Relaxed structures: HfTiNi2

The outermost plane of Ni on both faces of a (11-20) film of HfTiNi2 was replaced by Co, Pd or Pt. The film has 16 atoms in its cell. They relaxed, at the in-plane lattice that an earlier step gave it.

A (11-20) film of HfTiNi2, about 8 Å thick (on the ordered crystal's own axes), relaxed in PBEsol:
16
Lattice="6.2119 -0.0001 0 -0.682 4.5768 0 0 0 19.2166" pbc="T T F"
Ti -0.341 2.288 6.491
Hf 2.765 2.288 6.627
Ni 1.349 0.105 6.723
Ni 4.181 4.472 6.723
Ti 3.106 0 8.447
Ni 4.607 2.016 8.462
Ni 0.923 2.561 8.462
Hf 0 0 8.838
Hf 2.765 2.288 10.378
Ni 4.37 0.272 10.755
Ti -0.341 2.288 10.77
Ni 1.16 4.305 10.755
Ni 1.416 2.183 12.493
Ni 4.114 2.393 12.493
Hf 0 0 12.589
Ti 3.106 0 12.726

A (11-20) film of HfTiNi2, about 8 Å thick (on the ordered crystal's own axes), relaxed in r2SCAN:
16
Lattice="6.2119 -0.0001 0 -0.682 4.5768 0 0 0 19.2166" pbc="T T F"
Ti -0.341 2.288 6.458
Hf 2.765 2.288 6.587
Ni 1.36 0.103 6.701
Ni 4.17 4.474 6.701
Ti 3.106 0 8.445
Ni 4.603 2.019 8.441
Ni 0.927 2.558 8.441
Hf 0 0 8.822
Hf 2.765 2.288 10.394
Ni 4.374 0.269 10.775
Ti -0.341 2.288 10.772
Ni 1.156 4.307 10.775
Ni 1.405 2.186 12.515
Ni 4.125 2.391 12.515
Hf 0 0 12.629
Ti 3.106 0 12.758

A (11-20) film of HfTiNi2, about 8 Å thick (on the ordered crystal's own axes), with Co for the outermost Ni, relaxed in PBEsol:
16
Lattice="6.2119 -0.0001 0 -0.682 4.5768 0 0 0 19.2346" pbc="T T F"
Ti -0.341 2.288 6.53
Hf 2.765 2.288 6.573
Co 1.404 0.138 6.793
Co 4.125 4.439 6.793
Ti 3.106 0 8.418
Ni 4.585 2.05 8.486
Ni 0.945 2.527 8.486
Hf 0 0 8.814
Hf 2.765 2.288 10.42
Ni 4.392 0.238 10.749
Ni 1.138 4.338 10.749
Ti -0.341 2.288 10.817
Co 1.36 2.151 12.442
Co 4.169 2.426 12.442
Hf 0 0 12.662
Ti 3.106 0 12.705

A (11-20) film of HfTiNi2, about 8 Å thick (on the ordered crystal's own axes), with Co for the outermost Ni, relaxed in r2SCAN:
16
Lattice="6.2119 -0.0001 0 -0.682 4.5768 0 0 0 19.2346" pbc="T T F"
Ti -0.341 2.288 6.496
Hf 2.765 2.288 6.529
Co 1.409 0.13 6.762
Co 4.121 4.447 6.762
Ti 3.106 0 8.413
Ni 4.581 2.051 8.472
Ni 0.949 2.526 8.472
Hf 0 0 8.796
Hf 2.765 2.288 10.439
Ni 4.396 0.238 10.762
Ti -0.341 2.288 10.822
Ni 1.134 4.339 10.762
Co 1.356 2.159 12.473
Co 4.174 2.418 12.473
Hf 0 0 12.706
Ti 3.106 0 12.739

A (11-20) film of HfTiNi2, about 8 Å thick (on the ordered crystal's own axes), with Pd for the outermost Ni, relaxed in PBEsol:
16
Lattice="6.2119 -0.0001 0 -0.682 4.5768 0 0 0 19.2346" pbc="T T F"
Ti -0.341 2.288 6.412
Pd 1.446 0.02 6.534
Pd 4.084 4.556 6.534
Hf 2.765 2.288 6.627
Ni 4.617 2.034 8.464
Ni 0.913 2.542 8.464
Ti 3.106 0 8.555
Hf 0 0 8.833
Hf 2.765 2.288 10.402
Ti -0.341 2.288 10.68
Ni 4.359 0.254 10.771
Ni 1.17 4.323 10.771
Hf 0 0 12.607
Pd 1.319 2.268 12.7
Pd 4.21 2.309 12.7
Ti 3.106 0 12.823

A (11-20) film of HfTiNi2, about 8 Å thick (on the ordered crystal's own axes), with Pd for the outermost Ni, relaxed in r2SCAN:
16
Lattice="6.2119 -0.0001 0 -0.682 4.5768 0 0 0 19.2346" pbc="T T F"
Ti -0.341 2.288 6.378
Pd 1.45 0.025 6.506
Pd 4.08 4.551 6.506
Hf 2.765 2.288 6.587
Ni 4.617 2.031 8.448
Ni 0.913 2.545 8.448
Ti 3.106 0 8.551
Hf 0 0 8.821
Hf 2.765 2.288 10.413
Ti -0.341 2.288 10.684
Ni 4.36 0.257 10.787
Ni 1.17 4.32 10.787
Hf 0 0 12.647
Pd 1.315 2.263 12.728
Pd 4.215 2.314 12.728
Ti 3.106 0 12.857

A (11-20) film of HfTiNi2, about 8 Å thick (on the ordered crystal's own axes), with Pt for the outermost Ni, relaxed in PBEsol:
16
Lattice="6.2119 -0.0001 0 -0.682 4.5768 0 0 0 19.2346" pbc="T T F"
Ti -0.341 2.288 6.378
Hf 2.765 2.288 6.546
Pt 1.42 0.046 6.576
Pt 4.11 4.531 6.576
Ti 3.106 0 8.527
Ni 4.621 2.035 8.456
Ni 0.909 2.541 8.456
Hf 0 0 8.861
Hf 2.765 2.288 10.373
Ti -0.341 2.288 10.708
Ni 4.356 0.253 10.779
Ni 1.174 4.324 10.779
Hf 0 0 12.688
Pt 1.345 2.242 12.658
Pt 4.185 2.334 12.658
Ti 3.106 0 12.857

A (11-20) film of HfTiNi2, about 8 Å thick (on the ordered crystal's own axes), with Pt for the outermost Ni, relaxed in r2SCAN:
16
Lattice="6.2119 -0.0001 0 -0.682 4.5768 0 0 0 19.2346" pbc="T T F"
Ti -0.341 2.288 6.344
Hf 2.765 2.288 6.498
Pt 1.422 0.055 6.551
Pt 4.108 4.522 6.551
Ni 4.618 2.033 8.44
Ni 0.912 2.543 8.44
Ti 3.106 0 8.518
Hf 0 0 8.849
Hf 2.765 2.288 10.386
Ti -0.341 2.288 10.717
Ni 4.359 0.255 10.795
Ni 1.171 4.322 10.795
Hf 0 0 12.737
Pt 1.343 2.234 12.684
Pt 4.187 2.343 12.684
Ti 3.106 0 12.89
